Relaxed structures: Ca2SiCO6

Biaxial strain was applied to Ca2SiCO6 in the (0001) plane. Positive strain is tensile. The atoms and the rest of the lattice relaxed, so that the only stress is the imposed one.

Ca2SiCO6 (R32), -1.2% biaxial strain in the (0001) plane, relaxed in PBE (VASP):
{"group": "R32", "cell": {"a": 5.201, "c": 17.212}, "sites": [["C", "3b", 0, 0, 0.5], ["Ca", "6c", 0, 0, 0.2485], ["O", "9d", 0, 0.6967, 0], ["O", "9e", 0, 0.2507, 0.5], ["Si", "3a", 0, 0, 0]]}

Ca2SiCO6 (R32), +1.2% biaxial strain in the (0001) plane, relaxed in PBE (VASP):
{"group": "R32", "cell": {"a": 5.327, "c": 16.751}, "sites": [["C", "3b", 0, 0, 0.5], ["Ca", "6c", 0, 0, 0.2491], ["O", "9d", 0, 0.703, 0], ["O", "9e", 0, 0.2453, 0.5], ["Si", "3a", 0, 0, 0]]}

Ca2SiCO6 (R32), +2.4% biaxial strain in the (0001) plane, relaxed in PBE (VASP):
{"group": "R32", "cell": {"a": 5.391, "c": 16.539}, "sites": [["C", "3b", 0, 0, 0.5], ["Ca", "6c", 0, 0, 0.2495], ["O", "9d", 0, 0.7061, 0], ["O", "9e", 0, 0.2427, 0.5], ["Si", "3a", 0, 0, 0]]}

Ca2SiCO6 (R32), +2.4% biaxial strain in the (0001) plane, other dimensions held, relaxed in PBE (VASP):
{"group": "R32", "cell": {"a": 5.391, "c": 16.975}, "sites": [["C", "3b", 0, 0, 0.5], ["Ca", "6c", 0, 0, 0.2498], ["O", "9d", 0, 0.7058, 0], ["O", "9e", 0, 0.2429, 0.5], ["Si", "3a", 0, 0, 0]]}
